Crystal record: KTiO3 (C2/m)

This crystal was modelled from KHfO3 (C2/m) by replacing Hf by Zr, then replacing Zr by Ti.

The geometry is from HSE06 (our DFT code, 420 eV cutoff) under symmetry constraints. Single-point runs followed with LDA+U (VASP; U = 3 eV on Ti d). Values from r2SCAN (our DFT code) and the machine-learned potential MACE-MPA-0 follow a separate relaxation.

Computing times, on virtual CPUs of a shared AMD EPYC server
Method | k-points | One run
HSE06 (our DFT code) | 7×7×4 | 67 s on 2 CPUs
r2SCAN (our DFT code) | 7×7×4 | 45 s on 1 CPU
LDA+U (VASP) | 7×7×4 | not given
LAK (VASP) | 7×7×4 | not given
rMS-RPBEl (VASP) | 7×7×4 | not given
B3PW91 (VASP) | 4×4×2 | not given
MACE-MPA-0 | n/a | under 1 s on 1 CPU
One run is the wall time to compute the 10-atom cell from scratch, at fixed geometry with those k-points, plus any analysis of its bands, orbitals and charges, which differs between methods.

A machine-learned potential finds that this structure, once disturbed, distorts and gains at least 89 meV per atom.

The crystal is monoclinic (C2/m). Its primitive cell in POSCAR format:
KTiO3
1.0
5.0657 -2.0262 0.0274
5.0657 2.0262 0.0274
-3.2368 0 5.9761
O K Ti
6 2 2
Direct
0.1611 0.1611 0.9475
0.8389 0.8389 0.0525
0.3994 0.3994 0.8131
0.6006 0.6006 0.1869
0.4316 0.4316 0.3964
0.5684 0.5684 0.6036
0.1294 0.1294 0.4333
0.8706 0.8706 0.5667
0.3779 0.3779 0.0609
0.6221 0.6221 0.9391

K has 4 O at 2.55 to 2.56 Å; Ti has 6 O at 1.80 to 2.08 Å.

Method | Band gap (eV) | Formation energy (eV/atom) | Volume per atom (Å³) | Harmonic-mean electron mass (m_e)
HSE06 | 3.37 | −2.353 | 12.30 | 1.363
r2SCAN | 2.17 | −2.510 | 12.32 | n/a
LDA+U | 2.10 | n/a | n/a | n/a
MACE-MPA-0 | n/a | −2.406 | 12.85 | n/a

In HSE06 the gap is indirect.

At 0 K, PBEsol in our DFT code finds no imaginary vibration at the zone centre, though MACE-MPA-0 finds it unstable, with imaginary vibration at the zone centre (down to 159i cm⁻¹).